Crystal record: In2Ga2MgCdO8 (Pm)

In2Ga2MgCdO8 was derived from InGaZnO4 (R3m) by replacing Zn by Mg, then replacing 50% of the Mg by Cd in an ordered pattern.

VASP relaxed the cell in PBEsol, with PBE PAW potentials (O, Mg, Ga_d, Cd, In_d), a 520 eV cutoff, Gaussian smearing of 0.02 eV. That geometry also served for the hybrid PBE0@PBE (GPAW). A copy was also relaxed with the machine-learned potential MACE-MPA-0+D3(BJ).

Computing times, on virtual CPUs of a shared server
Method | k-points | One run
PBEsol (VASP) | 8×5×3 | not given
SCAN (VASP) | 8×5×3 | not given
PBE0@PBE (GPAW) | 4×3×2 | 7.1 min on 4 CPUs
MACE-MPA-0+D3(BJ) | n/a | under 1 s on 1 CPU
One run is the wall time to compute the 14-atom cell from scratch, at fixed geometry with those k-points, plus any analysis of its bands, orbitals and charges, which differs between methods.

Property | PBEsol | PBE0@PBE | MACE-MPA-0+D3(BJ)
Band gap (eV) | 1.22 | 3.54 | n/a
Formation energy (eV/atom) | −1.839 | n/a | −1.965
Volume per atom (Å³) | 12.26 | n/a | 12.47
Bulk modulus (GPa) | n/a | n/a | 145

In PBEsol the gap is indirect; the valence edge is mainly O p; the conduction edge is mainly O s, In s and Ga s.

At 0 K, MACE-MPA-0+D3(BJ) finds no imaginary vibration in a supercell of 28 atoms. Its PBEsol energy of mixing from InGaMgO4 and InGaCdO4 in the R3m structure is +5 meV/atom.

The crystal is monoclinic (Pm). Its primitive cell in POSCAR format:
In2Ga2MgCdO8
1.0
-3.3539 0 0
0 -5.8497 0.001
0 -1.9513 8.7473
O Cd Mg Ga In
8 1 1 2 2
Direct
0 0.6958 0.9057
0.5 0.2046 0.8856
0.5 0.7929 0.1357
0 0.2819 0.1341
0 0.8839 0.3634
0.5 0.3806 0.3507
0.5 0.6163 0.5761
0 0.1627 0.5836
0 0.7842 0.6597
0.5 0.2804 0.655
0.5 0.7144 0.3567
0 0.2151 0.3593
0 0.998 0.0121
0.5 0.4894 0.0223